Relaxed structures: CuAl6

Films of CuAl6 with (100) faces were cut to different thicknesses. Each has the bulk's composition, and bare surfaces. Indices refer to the conventional cell of the ordered crystal (C2/m). On the cubic axes of the simpler crystal in which Al and Cu aren't told apart, (100) is of the type {310}. The in-plane lattice was held at the bulk's, and all atoms relaxed.

The (100) surface of CuAl6 (C2/m), 4.4 Å film, relaxed in PBE (VASP):
7
Lattice="3.9997 0 0 0 6.2114 0 0 0 16.8789" pbc="T T F"
Al 2 5.086 6.909
Al 0 3.312 7.276
Al 2 1.448 7.448
Cu 0 5.632 8.439
Al 2 3.605 9.431
Al 0 1.74 9.603
Al 2 6.177 9.969

The (100) surface of CuAl6 (C2/m), 8.9 Å film, relaxed in PBE (VASP):
14
Lattice="3.9997 0 0 0 6.2114 0 0 0 21.3152" pbc="T T F"
Al 2 5.087 6.804
Al 0 3.274 7.076
Al 2 1.367 7.635
Cu 0 5.475 8.648
Al 2 3.714 9.13
Al 0 1.845 9.633
Al 2 0.054 10.229
Al 0 4.418 11.087
Al 2 2.628 11.683
Al 0 0.759 12.186
Cu 2 5.209 12.667
Al 0 3.106 13.68
Al 2 1.199 14.239
Al 0 5.597 14.511

The (100) surface of CuAl6 (C2/m), 13.3 Å film, relaxed in PBE (VASP):
21
Lattice="3.9997 0 0 0 6.2114 0 0 0 25.7516" pbc="T T F"
Al 2 5.113 6.691
Al 0 3.305 7.09
Al 2 1.338 7.625
Cu 0 5.522 8.655
Al 2 3.761 9.064
Al 0 1.814 9.583
Al 2 0.032 10.322
Al 0 4.415 11.01
Al 2 2.573 11.583
Al 0 0.662 12.278
Cu 2 5.052 12.876
Al 0 3.232 13.474
Al 2 1.32 14.169
Al 0 5.69 14.742
Al 2 3.861 15.43
Al 0 2.079 16.169
Al 2 0.132 16.687
Cu 0 4.582 17.097
Al 2 2.555 18.127
Al 0 0.588 18.661
Al 2 4.992 19.06
